Relaxed structures: FePdNi2

Superlattices of FePdNi2 and FeCoNi2 were built with (110) interfaces. Each has n planes of Pd and then n of Co, and n was varied. Each stands free: its atoms and lattice relaxed, so the two kinds of layer share one in-plane lattice. The two pure crystals are given unstrained, in the same structure.

FePdNi2 (P4/mmm), spin-polarized, relaxed in PBEsol (VASP):
{"group": "P4/mmm", "cell": {"a": 3.629, "c": 3.582}, "sites": [["Fe", "1a", 0, 0, 0], ["Ni", "2e", 0, 0.5, 0.5], ["Pd", "1c", 0.5, 0.5, 0]]}

FePdNi2 (P4/mmm), spin-polarized, relaxed in MS1 (VASP):
{"group": "P4/mmm", "cell": {"a": 3.634, "c": 3.634}, "sites": [["Fe", "1a", 0, 0, 0], ["Ni", "2e", 0, 0.5, 0.5], ["Pd", "1c", 0.5, 0.5, 0]]}

Fe2CoPdNi4 (P4/mmm), 1 + 1 superlattice, spin-polarized, relaxed in r2SCAN (VASP):
{"group": "P4/mmm", "cell": {"a": 5.061, "c": 3.593}, "sites": [["Co", "1c", 0.5, 0.5, 0], ["Fe", "2f", 0, 0.5, 0], ["Ni", "4k", 0.2549, 0.2549, 0.5], ["Pd", "1a", 0, 0, 0]]}

Fe2CoPdNi4 (P4/mmm), 1 + 1 superlattice, spin-polarized, relaxed in MS1 (VASP):
{"group": "P4/mmm", "cell": {"a": 5.057, "c": 3.562}, "sites": [["Co", "1c", 0.5, 0.5, 0], ["Fe", "2f", 0, 0.5, 0], ["Ni", "4k", 0.2549, 0.2549, 0.5], ["Pd", "1a", 0, 0, 0]]}

FeCoNi2 (P4/mmm), spin-polarized, relaxed in MS1 (VASP):
{"group": "P4/mmm", "cell": {"a": 3.488, "c": 3.548}, "sites": [["Co", "1c", 0.5, 0.5, 0], ["Fe", "1a", 0, 0, 0], ["Ni", "2e", 0, 0.5, 0.5]]}
